Relaxed structures: Nb3PdS6

Films of Nb3PdS6 with (11-20) faces were cut to different thicknesses. Each has the bulk's composition, and bare surfaces. Indices refer to the conventional cell of the ordered crystal (R-3). The in-plane lattice was held at the bulk's, and all atoms relaxed.

Nb3PdS6 (R-3), relaxed in PBEsol:
{"group": "R-3", "cell": {"a": 5.801, "c": 18.144}, "sites": [["Nb", "3b", 0, 0, 0.5], ["Nb", "6c", 0, 0, 0.1676], ["Pd", "3a", 0, 0, 0], ["S", "18f", 0.0003, 0.3418, 0.0815]]}

Nb3PdS6 (R-3), relaxed in r2SCAN+D3(BJ):
{"group": "R-3", "cell": {"a": 5.882, "c": 18.096}, "sites": [["Nb", "3b", 0, 0, 0.5], ["Nb", "6c", 0, 0, 0.1686], ["Pd", "3a", 0, 0, 0], ["S", "18f", 0.0006, 0.6597, 0.0824]]}

The (11-20) surface of Nb3PdS6 (R-3), 5.8 Å film, relaxed in r2SCAN:
20
Lattice="9.1665 0.044 0 -1.559 6.8248 0 0 0 17.8848" pbc="T T F"
S -0.38 5.554 6.345
S 3.635 1.154 6.481
S 6.046 3.421 6.481
Pd 3.776 3.427 7.355
Nb 8.183 3.69 7.67
Nb 5.672 1.342 7.763
Nb 1.521 5.834 7.768
S 8.108 1.25 7.989
S 1.504 3.376 8.1
S 4.019 5.696 8.142
S 7.393 4.607 9.742
S 2.3 0.058 9.785
S 4.862 2.228 9.896
Nb 7.299 2.137 10.122
Nb 0.724 4.425 10.117
Nb 3.228 6.614 10.215
Pd 0.028 0.008 10.53
S 6.925 0.058 11.404
S 0.169 2.281 11.404
S 2.625 4.705 11.539

The (11-20) surface of Nb3PdS6 (R-3), 5.8 Å film, relaxed in PBEsol:
20
Lattice="9.0248 0 0 -1.5673 6.7334 0 0 0 17.8848" pbc="T T F"
S -0.401 5.491 6.359
S 3.567 1.119 6.486
S 5.932 3.348 6.488
Pd 3.71 3.355 7.408
Nb 8.06 3.59 7.68
Nb 5.599 1.292 7.769
Nb 1.508 5.743 7.771
S 8.015 1.16 8.028
S 1.472 3.291 8.137
S 3.977 5.578 8.181
S 2.256 0.076 9.748
S 7.209 4.522 9.704
S 4.738 2.206 9.857
Nb 7.154 2.075 10.115
Nb 0.654 4.357 10.114
Nb 3.126 6.51 10.205
Pd 0.018 0.012 10.477
S 6.822 0.018 11.396
S 0.162 2.248 11.399
S 2.563 4.609 11.526

The (11-20) surface of Nb3PdS6 (R-3), 5.8 Å film, relaxed in r2SCAN+D3(BJ):
20
Lattice="9.0838 0.0754 0 -1.5213 6.7529 0 0 0 17.8848" pbc="T T F"
S -0.365 5.512 6.345
S 3.614 1.14 6.459
S 6.011 3.4 6.453
Pd 3.754 3.409 7.338
Nb 8.132 3.678 7.668
Nb 5.642 1.342 7.762
Nb 1.54 5.778 7.765
S 8.067 1.242 8.009
S 1.509 3.323 8.118
S 4.033 5.64 8.164
S 7.311 4.602 9.721
S 2.272 0.091 9.767
S 4.799 2.248 9.876
Nb 7.223 2.147 10.123
Nb 0.72 4.389 10.12
Nb 3.212 6.564 10.217
Pd 0.027 0.005 10.546
S 6.854 0.089 11.432
S 0.167 2.274 11.426
S 2.625 4.655 11.54

The (11-20) surface of Nb3PdS6 (R-3), 8.7 Å film, relaxed in r2SCAN:
30
Lattice="9.1665 0.044 0 -1.559 6.8248 0 0 0 20.7853" pbc="T T F"
S -0.361 5.372 6.179
S 3.643 1.135 6.418
S 6.042 3.374 6.486
Pd 3.735 3.432 7.398
Nb 8.203 3.65 7.702
Nb 1.44 5.801 7.672
Nb 5.614 1.361 7.778
S 8.011 1.26 8.239
S 1.453 3.415 8.205
S 3.883 5.758 8.226
S 2.245 0.206 9.516
S 7.219 4.596 9.565
S 4.796 2.386 9.7
Nb 0.504 4.65 10.16
Pd 0 0 10.393
Nb 4.583 0.022 10.393
Nb 7.104 2.219 10.625
S 2.811 4.483 11.086
S 0.389 2.273 11.221
S 5.362 6.663 11.269
S -0.404 5.609 12.546
S 3.724 1.111 12.559
S 6.155 3.454 12.581
Nb 1.994 5.508 13.007
Nb 6.168 1.068 13.113
Nb -0.595 3.219 13.083
Pd 3.873 3.437 13.388
S 1.565 3.495 14.299
S 3.965 5.734 14.367
S 7.968 1.497 14.607

The (11-20) surface of Nb3PdS6 (R-3), 8.7 Å film, relaxed in PBEsol:
30
Lattice="9.0248 0 0 -1.5673 6.7334 0 0 0 20.7853" pbc="T T F"
S -0.295 5.224 6.191
S 3.587 1.085 6.467
S 5.948 3.295 6.517
Pd 3.7 3.344 7.511
Nb 8.08 3.511 7.747
Nb 1.458 5.71 7.713
Nb 5.58 1.289 7.825
S 7.954 1.149 8.275
S 1.445 3.325 8.311
S 3.859 5.621 8.288
S 2.204 0.191 9.514
S 7.061 4.517 9.544
S 4.678 2.347 9.692
Nb 0.473 4.544 10.259
Pd 0 0 10.393
Nb 4.512 0 10.393
Nb 6.984 2.189 10.526
S 2.779 4.386 11.093
S 0.396 2.216 11.241
S 5.253 6.542 11.271
S 3.599 1.112 12.498
S 6.012 3.408 12.474
S -0.496 5.585 12.51
Nb -0.622 3.222 13.039
Nb 1.878 5.445 12.96
Nb 6 1.023 13.073
Pd 3.758 3.389 13.274
S 1.509 3.438 14.268
S 3.871 5.648 14.318
S 7.752 1.51 14.594

The (11-20) surface of Nb3PdS6 (R-3), 8.7 Å film, relaxed in r2SCAN+D3(BJ):
30
Lattice="9.0838 0.0754 0 -1.5213 6.7529 0 0 0 20.7853" pbc="T T F"
S -0.35 5.333 6.185
S 3.617 1.131 6.407
S 6.006 3.357 6.472
Pd 3.71 3.417 7.389
Nb 8.149 3.634 7.7
Nb 1.458 5.741 7.67
Nb 5.582 1.351 7.782
S 7.967 1.247 8.249
S 1.464 3.356 8.227
S 3.902 5.696 8.255
S 2.225 0.243 9.492
S 7.163 4.578 9.553
S 4.751 2.395 9.689
Nb 0.533 4.621 10.157
Pd 0 0 10.393
Nb 4.542 0.038 10.393
Nb 7.029 2.207 10.628
S 2.811 4.433 11.096
S 0.4 2.25 11.232
S 5.338 6.586 11.293
S 3.66 1.132 12.531
S -0.404 5.581 12.536
S 6.099 3.472 12.558
Nb 1.981 5.477 13.004
Nb 6.104 1.088 13.115
Nb -0.587 3.195 13.086
Pd 3.852 3.412 13.396
S 1.557 3.471 14.313
S 3.946 5.697 14.378
S 7.912 1.495 14.601

The (11-20) surface of Nb3PdS6 (R-3), 11.6 Å film, relaxed in r2SCAN:
40
Lattice="9.1665 0.044 0 -1.559 6.8248 0 0 0 23.6858" pbc="T T F"
S -0.3 5.47 6.115
S 3.71 1.16 6.323
S 6.074 3.417 6.392
Pd 3.781 3.478 7.379
Nb 8.229 3.746 7.626
Nb 1.49 5.967 7.592
Nb 5.672 1.457 7.723
S 8.057 1.357 8.196
S 1.489 3.587 8.178
S 3.881 5.854 8.242
S 2.191 0.204 9.443
S 7.114 4.756 9.403
S 4.804 2.366 9.636
Nb 0.336 4.521 10.207
Pd 9.131 0.112 10.387
Nb 7.281 2.563 10.451
Nb 2.903 6.781 10.541
S 6.799 0.103 11.251
S 0.398 2.326 11.285
S 2.696 4.565 11.29
S 3.406 1.108 12.4
S 6.171 3.376 12.435
S -0.451 5.694 12.396
Nb -0.659 3.478 13.145
Nb 5.689 0.915 13.235
Pd 3.839 3.367 13.299
Nb 1.908 5.738 13.479
S 8.166 1.112 14.05
S 1.613 3.231 14.243
S 4.297 5.547 14.282
S 7.53 4.449 15.444
S 4.914 2.122 15.49
S 0.756 6.672 15.508
Nb 7.298 2.022 15.963
Nb 0.755 4.292 16.093
Nb 3.182 6.557 16.06
Pd -1.536 6.782 16.307
S 6.896 0.062 17.293
S 0.094 2.275 17.363
S 2.545 4.789 17.571

The (11-20) surface of Nb3PdS6 (R-3), 11.6 Å film, relaxed in PBEsol:
40
Lattice="9.0248 0 0 -1.5673 6.7334 0 0 0 23.6858" pbc="T T F"
S -0.285 5.265 6.152
S 3.644 1.084 6.427
S 5.981 3.276 6.5
Pd 3.73 3.341 7.535
Nb 8.106 3.549 7.7
Nb 1.458 5.786 7.668
Nb 5.619 1.294 7.827
S 7.992 1.192 8.285
S 1.458 3.421 8.342
S 3.833 5.633 8.34
S 2.149 0.217 9.433
S 7.041 4.605 9.46
S 4.721 2.287 9.691
Pd 8.996 0.061 10.447
Nb 0.411 4.52 10.353
Nb 7.141 2.403 10.504
Nb 2.783 6.639 10.501
S 0.408 2.282 11.348
S 2.716 4.402 11.299
S 5.118 6.732 11.261
S 3.321 1.084 12.338
S 6.068 3.368 12.425
S -0.555 5.698 12.387
Nb 5.613 0.964 13.182
Pd 3.757 3.306 13.239
Nb -0.622 3.462 13.185
Nb 1.751 5.58 13.332
S 8.033 1.079 13.995
S 4.145 5.496 14.225
S 1.58 3.15 14.253
S 7.353 4.467 15.346
S 0.703 6.679 15.344
S 4.762 2.175 15.401
Nb 7.135 2.073 15.859
Nb 0.703 4.314 16.018
Nb 3.081 6.551 15.986
Pd -0.002 0.026 16.151
S 6.772 0.091 17.186
S 0.085 2.283 17.259
S 2.447 4.835 17.534

The (11-20) surface of Nb3PdS6 (R-3), 11.6 Å film, relaxed in r2SCAN+D3(BJ):
40
Lattice="9.0838 0.0754 0 -1.5213 6.7529 0 0 0 23.6858" pbc="T T F"
S -0.276 5.411 6.128
S 3.699 1.143 6.322
S 6.044 3.39 6.398
Pd 3.769 3.451 7.391
Nb 8.181 3.72 7.634
Nb 1.521 5.893 7.604
Nb 5.654 1.428 7.741
S 8.027 1.334 8.211
S 1.504 3.517 8.209
S 3.904 5.774 8.274
S 2.176 0.224 9.43
S 7.061 4.73 9.402
S 4.772 2.36 9.638
Nb 0.364 4.479 10.223
Pd 9.059 0.14 10.402
Nb 7.23 2.551 10.459
Nb 2.898 6.716 10.528
S 6.746 0.099 11.266
S 0.423 2.297 11.309
S 2.706 4.506 11.295
S 3.358 1.117 12.377
S 6.119 3.39 12.42
S -0.446 5.661 12.391
Nb 5.635 0.939 13.227
Nb -0.638 3.451 13.158
Pd 3.806 3.349 13.284
Nb 1.896 5.688 13.462
S 8.093 1.13 14.048
S 1.605 3.19 14.256
S 4.283 5.513 14.283
S 7.44 4.468 15.412
S 4.838 2.156 15.474
S 0.756 6.65 15.477
Nb 7.211 2.062 15.945
Nb 0.739 4.274 16.082
Nb 3.163 6.522 16.051
Pd -1.509 6.716 16.295
S 6.821 0.099 17.288
S 0.082 2.271 17.364
S 2.536 4.756 17.558
